Relaxed structures: CaGa

Films of CaGa with (100) faces were cut to different thicknesses. Each has the bulk's composition, and bare surfaces. The in-plane lattice was held at the bulk's, and all atoms relaxed.

CaGa (Cmcm), relaxed in PBEsol (VASP):
{"group": "Cmcm", "cell": {"a": 3.946, "b": 11.471, "c": 4.383}, "sites": [["Ca", "4c", 0, 0.3523, 0.25], ["Ga", "4c", 0, 0.0675, 0.25]]}

The (100) surface of CaGa (Cmcm), 3.9 Å film, relaxed in PBEsol (VASP):
8
Lattice="11.4711 0 0 0 4.3827 0 0 0 14.9732" pbc="T T F"
Ca 9.178 1.096 6.23
Ca 2.293 3.287 6.23
Ga 0.624 1.096 7.33
Ga 10.847 3.287 7.33
Ga 6.36 1.096 7.643
Ga 5.111 3.287 7.643
Ca 3.442 1.096 8.744
Ca 8.029 3.287 8.744

The (100) surface of CaGa (Cmcm), 5.9 Å film, relaxed in PBEsol (VASP):
12
Lattice="11.4711 0 0 0 4.3827 0 0 0 16.9465" pbc="T T F"
Ca 9.779 1.096 6.506
Ca 1.692 3.287 6.506
Ga 6.408 1.096 6.965
Ga 5.063 3.287 6.965
Ga 0.783 1.096 8.473
Ca 3.76 1.096 8.473
Ca 7.711 3.287 8.473
Ga 10.688 3.287 8.473
Ga 6.408 1.096 9.982
Ga 5.063 3.287 9.982
Ca 9.779 1.096 10.44
Ca 1.692 3.287 10.44

The (100) surface of CaGa (Cmcm), 7.9 Å film, relaxed in PBEsol (VASP):
16
Lattice="11.4711 0 0 0 4.3827 0 0 0 18.9197" pbc="T T F"
Ca 9.615 1.096 6.427
Ca 1.856 3.287 6.427
Ga 6.397 1.096 6.673
Ga 5.074 3.287 6.673
Ga 0.775 1.096 8.233
Ga 10.696 3.287 8.233
Ca 4.057 1.096 8.583
Ca 7.414 3.287 8.583
Ca 9.793 1.096 10.336
Ca 1.678 3.287 10.336
Ga 6.511 1.096 10.687
Ga 4.961 3.287 10.687
Ga 0.661 1.096 12.246
Ga 10.81 3.287 12.246
Ca 3.88 1.096 12.493
Ca 7.591 3.287 12.493
